Relaxed structures: TaNbCo4

One point defect at a time was put into TaNbCo4: Co vacancy; Ta-on-Co antisite; Nb-on-Ta antisite. The perfect cell has 24 atoms. Its lattice was held, and the atoms relaxed.

A neutral Co vacancy in TaNbCo4 (F-43m), 24-atom cell, spin-polarized, relaxed in PBE (VASP):
{"group": "R3m", "cell": {"a": 9.503, "c": 11.639}, "sites": [["Co", "9b", 0.0008, 0.5004, 0.3753], ["Co", "9b", 0.0821, 0.1642, 0.5356], ["Co", "9b", 0.1651, 0.0825, 0.2138], ["Co", "18c", 0.0002, 0.2504, 0.8751], ["Nb", "3a", 0, 0, 0.9998], ["Nb", "9b", 0.1669, 0.3339, 0.3336], ["Ta", "3a", 0, 0, 0.7502], ["Ta", "9b", 0.0014, 0.5007, 0.7497]]}

A neutral Nb-on-Ta antisite in TaNbCo4 (F-43m), 24-atom cell, spin-polarized, relaxed in PBE (VASP):
{"group": "P-43m", "cell": {"a": 6.719}, "sites": [["Co", "4e", 0.1252, 0.1252, 0.8748], ["Co", "12i", 0.1245, 0.3745, 0.6255], ["Nb", "1b", 0.5, 0.5, 0.5], ["Nb", "4e", 0.2507, 0.2507, 0.2507], ["Ta", "3d", 0, 0, 0.5]]}
